Relaxed structures: Cd4S3Te

In Cd4S3Te, a fraction x of the Te atoms was replaced by Se. Every composition used one cell of 16 atoms with 2 of these sites, and the atoms and the lattice relaxed.

Cd4S3Te (Cm), relaxed in HSE06 (VASP):
{"group": "Cm", "cell": {"a": 7.407, "b": 4.276, "c": 14.246, "beta": 99.99}, "sites": [["Cd", "2a", 0.0004, 0, 0.0005], ["Cd", "2a", 0.0087, 0.5, 0.5274], ["Cd", "2a", 0.255, 0, 0.7647], ["Cd", "2a", 0.2633, 0.5, 0.2895], ["S", "2a", 0.1939, 0, 0.5826], ["S", "2a", 0.44, 0.5, 0.8198], ["S", "2a", 0.4484, 0, 0.3453], ["Te", "2a", 0.1961, 0.5, 0.0879]]}

Cd4S3Te (Cm), relaxed in PBEsol (GPAW):
{"group": "Cm", "cell": {"a": 7.305, "b": 4.223, "c": 14.074, "beta": 100.01}, "sites": [["Cd", "2a", 0.0093, 0.5, 0.5277], ["Cd", "2a", 0.2549, 0, 0.7646], ["Cd", "2a", 0.2634, 0.5, 0.2901], ["Cd", "2a", 0.5, 0.5, 0.9997], ["S", "2a", 0.1941, 0, 0.5824], ["S", "2a", 0.4398, 0.5, 0.8194], ["S", "2a", 0.4484, 0, 0.3453], ["Te", "2a", 0.1961, 0.5, 0.0884]]}

Cd4S3Te (Cm), relaxed in r2SCAN (VASP):
{"group": "Cm", "cell": {"a": 7.402, "b": 4.276, "c": 14.216, "beta": 100.02}, "sites": [["Cd", "2a", 0.0001, 0, 0.0002], ["Cd", "2a", 0.0094, 0.5, 0.5278], ["Cd", "2a", 0.2548, 0, 0.7648], ["Cd", "2a", 0.2633, 0.5, 0.29], ["S", "2a", 0.1942, 0, 0.5824], ["S", "2a", 0.4396, 0.5, 0.8192], ["S", "2a", 0.4485, 0, 0.3454], ["Te", "2a", 0.196, 0.5, 0.088]]}

Cd4S3Te (Cm), relaxed in LDA (VASP):
{"group": "Cm", "cell": {"a": 7.25, "b": 4.191, "c": 13.967, "beta": 100.01}, "sites": [["Cd", "2a", 0.0094, 0.5, 0.5278], ["Cd", "2a", 0.2549, 0, 0.7645], ["Cd", "2a", 0.2637, 0.5, 0.2905], ["Cd", "2a", 0.4996, 0.5, 0.9994], ["S", "2a", 0.1941, 0, 0.5823], ["S", "2a", 0.4396, 0.5, 0.8191], ["S", "2a", 0.4486, 0, 0.3454], ["Te", "2a", 0.196, 0.5, 0.0887]]}

Cd8S6TeSe (Pm), relaxed in PBEsol (GPAW):
{"group": "Pm", "cell": {"a": 7.25, "b": 4.193, "c": 13.932, "beta": 100.07}, "sites": [["Cd", "1a", 0.0115, 0, 0.9961], ["Cd", "1a", 0.2392, 0, 0.7207], ["Cd", "1a", 0.491, 0, 0.4739], ["Cd", "1a", 0.7427, 0, 0.2318], ["Cd", "1b", 0.2455, 0.5, 0.2348], ["Cd", "1b", 0.4852, 0.5, 0.9912], ["Cd", "1b", 0.7376, 0.5, 0.7107], ["Cd", "1b", 0.9918, 0.5, 0.4748], ["S", "1a", 0.0609, 0, 0.1783], ["S", "1a", 0.5494, 0, 0.6576], ["S", "1a", 0.8056, 0, 0.4166], ["S", "1b", 0.0562, 0.5, 0.6592], ["S", "1b", 0.306, 0.5, 0.4181], ["S", "1b", 0.5561, 0.5, 0.1746], ["Se", "1a", 0.3056, 0, 0.9138], ["Te", "1b", 0.804, 0.5, 0.9124]]}

Cd8S6TeSe (Pm), relaxed in LDA (VASP):
{"group": "Pm", "cell": {"a": 7.196, "b": 4.16, "c": 13.828, "beta": 100.06}, "sites": [["Cd", "1a", 0.0125, 0, 0.9964], ["Cd", "1a", 0.239, 0, 0.7207], ["Cd", "1a", 0.4907, 0, 0.4738], ["Cd", "1a", 0.7427, 0, 0.2318], ["Cd", "1b", 0.2457, 0.5, 0.235], ["Cd", "1b", 0.4855, 0.5, 0.9914], ["Cd", "1b", 0.7373, 0.5, 0.7102], ["Cd", "1b", 0.9913, 0.5, 0.4746], ["S", "1a", 0.061, 0, 0.1785], ["S", "1a", 0.549, 0, 0.6575], ["S", "1a", 0.8053, 0, 0.4167], ["S", "1b", 0.0562, 0.5, 0.6591], ["S", "1b", 0.3057, 0.5, 0.4182], ["S", "1b", 0.5562, 0.5, 0.1748], ["Se", "1a", 0.306, 0, 0.9136], ["Te", "1b", 0.8042, 0.5, 0.9121]]}

Cd4S3Se (Cm), relaxed in HSE06 (VASP):
{"group": "Cm", "cell": {"a": 7.291, "b": 4.208, "c": 13.975, "beta": 99.99}, "sites": [["Cd", "2a", 0.2406, 0, 0.7216], ["Cd", "2a", 0.2438, 0.5, 0.2314], ["Cd", "2a", 0.4923, 0, 0.4765], ["Cd", "2a", 0.4954, 0.5, 0.9869], ["S", "2a", 0.0541, 0.5, 0.6621], ["S", "2a", 0.0573, 0, 0.1719], ["S", "2a", 0.3058, 0.5, 0.417], ["Se", "2a", 0.3048, 0, 0.9148]]}

Cd4S3Se (Cm), relaxed in PBEsol (GPAW):
{"group": "Cm", "cell": {"a": 7.198, "b": 4.158, "c": 13.804, "beta": 100.03}, "sites": [["Cd", "2a", 0.0042, 0, 0.0126], ["Cd", "2a", 0.0079, 0.5, 0.5236], ["Cd", "2a", 0.2562, 0, 0.7685], ["Cd", "2a", 0.2596, 0.5, 0.2788], ["S", "2a", 0.1943, 0, 0.5829], ["S", "2a", 0.4426, 0.5, 0.8278], ["S", "2a", 0.446, 0, 0.338], ["Se", "2a", 0.1952, 0.5, 0.0855]]}

Cd4S3Se (Cm), relaxed in r2SCAN (VASP):
{"group": "Cm", "cell": {"a": 7.279, "b": 4.204, "c": 13.956, "beta": 100.03}, "sites": [["Cd", "2a", 0.0043, 0, 0.0129], ["Cd", "2a", 0.0079, 0.5, 0.5236], ["Cd", "2a", 0.2561, 0, 0.7685], ["Cd", "2a", 0.2596, 0.5, 0.2785], ["S", "2a", 0.1943, 0, 0.583], ["S", "2a", 0.4426, 0.5, 0.8279], ["S", "2a", 0.446, 0, 0.338], ["Se", "2a", 0.1951, 0.5, 0.0854]]}
